Relaxed structures: Zr2NbCN2

The amount of Si in Zr2NbCN2 was varied, by putting it in place of one C atom in cells of 54 and 24 atoms. In each cell the atoms and the lattice relaxed.

Zr2NbCN2 (P-3m1), relaxed in HSE06:
{"group": "P-3m1", "cell": {"a": 3.219, "c": 7.821}, "sites": [["C", "1a", 0, 0, 0], ["N", "2d", "1/3", "2/3", 0.6573], ["Nb", "1b", 0, 0, 0.5], ["Zr", "2d", "1/3", "2/3", 0.1722]]}

Zr2NbCN2 (P-3m1), relaxed in HSEsol:
{"group": "P-3m1", "cell": {"a": 3.202, "c": 7.777}, "sites": [["C", "1a", 0, 0, 0], ["N", "2d", "1/3", "2/3", 0.657], ["Nb", "1b", 0, 0, 0.5], ["Zr", "2d", "1/3", "2/3", 0.1725]]}

Si substituting for C in Zr2NbCN2 (P-3m1), 11.1% Si, relaxed in r2SCAN:
{"group": "R-3m", "cell": {"a": 9.766, "c": 23.778}, "sites": [["C", "6c", 0, 0, 0.3332], ["C", "18f", 0, 0.3353, 0], ["N", "18h", 0.1081, 0.2162, 0.7826], ["N", "18h", 0.1088, 0.5544, 0.7818], ["N", "18h", 0.1103, 0.2207, 0.4474], ["Nb", "3b", 0, 0, 0.5], ["Nb", "6c", 0, 0, 0.1673], ["Nb", "18g", 0, 0.3286, 0.5], ["Si", "3a", 0, 0, 0], ["Zr", "18h", 0.0981, 0.5491, 0.6048], ["Zr", "18h", 0.11, 0.555, 0.9434], ["Zr", "18h", 0.111, 0.5555, 0.2769]]}

Si substituting for C in Zr2NbCN2 (P-3m1), 11.1% Si, relaxed in PBEsol:
{"group": "R-3m", "cell": {"a": 9.688, "c": 23.601}, "sites": [["C", "6c", 0, 0, 0.3332], ["C", "18f", 0, 0.3349, 0], ["N", "18h", 0.1081, 0.2162, 0.7828], ["N", "18h", 0.1087, 0.5543, 0.7817], ["N", "18h", 0.1104, 0.2207, 0.4476], ["Nb", "3b", 0, 0, 0.5], ["Nb", "6c", 0, 0, 0.1668], ["Nb", "18g", 0, 0.3294, 0.5], ["Si", "3a", 0, 0, 0], ["Zr", "18h", 0.0976, 0.5488, 0.6047], ["Zr", "18h", 0.1101, 0.555, 0.9432], ["Zr", "18h", 0.1111, 0.5555, 0.2768]]}

Si substituting for C in Zr2NbCN2 (P-3m1), 11.1% Si, relaxed in HSE06:
{"group": "R-3m", "cell": {"a": 9.711, "c": 23.637}, "sites": [["C", "6c", 0, 0, 0.3333], ["C", "18f", 0, 0.3352, 0], ["N", "18h", 0.108, 0.2159, 0.7825], ["N", "18h", 0.1091, 0.5545, 0.7817], ["N", "18h", 0.1103, 0.2206, 0.4473], ["Nb", "3b", 0, 0, 0.5], ["Nb", "6c", 0, 0, 0.1673], ["Nb", "18g", 0, 0.3286, 0.5], ["Si", "3a", 0, 0, 0], ["Zr", "18h", 0.0982, 0.5491, 0.6045], ["Zr", "18h", 0.1098, 0.5549, 0.9432], ["Zr", "18h", 0.111, 0.5555, 0.2767]]}

Si substituting for C in Zr2NbCN2 (P-3m1), 11.1% Si, relaxed in HSEsol:
{"group": "R-3m", "cell": {"a": 9.657, "c": 23.509}, "sites": [["C", "6c", 0, 0, 0.3332], ["C", "18f", 0, 0.3351, 0], ["N", "18h", 0.108, 0.2159, 0.7826], ["N", "18h", 0.1091, 0.5545, 0.7818], ["N", "18h", 0.1103, 0.2206, 0.4475], ["Nb", "3b", 0, 0, 0.5], ["Nb", "6c", 0, 0, 0.167], ["Nb", "18g", 0, 0.3291, 0.5], ["Si", "3a", 0, 0, 0], ["Zr", "18h", 0.0981, 0.5491, 0.6045], ["Zr", "18h", 0.1099, 0.555, 0.9431], ["Zr", "18h", 0.111, 0.5555, 0.2766]]}

Si substituting for C in Zr2NbCN2 (P-3m1), 25% Si, relaxed in r2SCAN:
{"group": "P-3m1", "cell": {"a": 6.561, "c": 7.982}, "sites": [["C", "3e", 0, 0.5, 0], ["N", "2d", "1/3", "2/3", 0.3526], ["N", "6i", 0.1688, 0.3376, 0.6534], ["Nb", "1b", 0, 0, 0.5], ["Nb", "3f", 0, 0.5, 0.5], ["Si", "1a", 0, 0, 0], ["Zr", "2d", "1/3", "2/3", 0.8356], ["Zr", "6i", 0.1739, 0.3478, 0.1846]]}

Si substituting for C in Zr2NbCN2 (P-3m1), 25% Si, relaxed in PBEsol:
{"group": "P-3m1", "cell": {"a": 6.506, "c": 7.926}, "sites": [["C", "3e", 0, 0.5, 0], ["N", "2d", "1/3", "2/3", 0.3533], ["N", "6i", 0.1684, 0.3367, 0.6535], ["Nb", "1b", 0, 0, 0.5], ["Nb", "3f", 0, 0.5, 0.5], ["Si", "1a", 0, 0, 0], ["Zr", "2d", "1/3", "2/3", 0.8343], ["Zr", "6i", 0.1743, 0.3487, 0.1852]]}

Si substituting for C in Zr2NbCN2 (P-3m1), 25% Si, relaxed in HSE06:
{"group": "P-3m1", "cell": {"a": 6.524, "c": 7.936}, "sites": [["C", "3e", 0, 0.5, 0], ["N", "2d", "1/3", "2/3", 0.3524], ["N", "6i", 0.1693, 0.3386, 0.6538], ["Nb", "1b", 0, 0, 0.5], ["Nb", "3f", 0, 0.5, 0.5], ["Si", "1a", 0, 0, 0], ["Zr", "2d", "1/3", "2/3", 0.836], ["Zr", "6i", 0.1737, 0.3474, 0.1858]]}

Si substituting for C in Zr2NbCN2 (P-3m1), 25% Si, relaxed in HSEsol:
{"group": "P-3m1", "cell": {"a": 6.487, "c": 7.893}, "sites": [["C", "3e", 0, 0.5, 0], ["N", "2d", "1/3", "2/3", 0.3529], ["N", "6i", 0.1691, 0.3383, 0.6537], ["Nb", "1b", 0, 0, 0.5], ["Nb", "3f", 0, 0.5, 0.5], ["Si", "1a", 0, 0, 0], ["Zr", "2d", "1/3", "2/3", 0.8351], ["Zr", "6i", 0.1738, 0.3476, 0.1859]]}
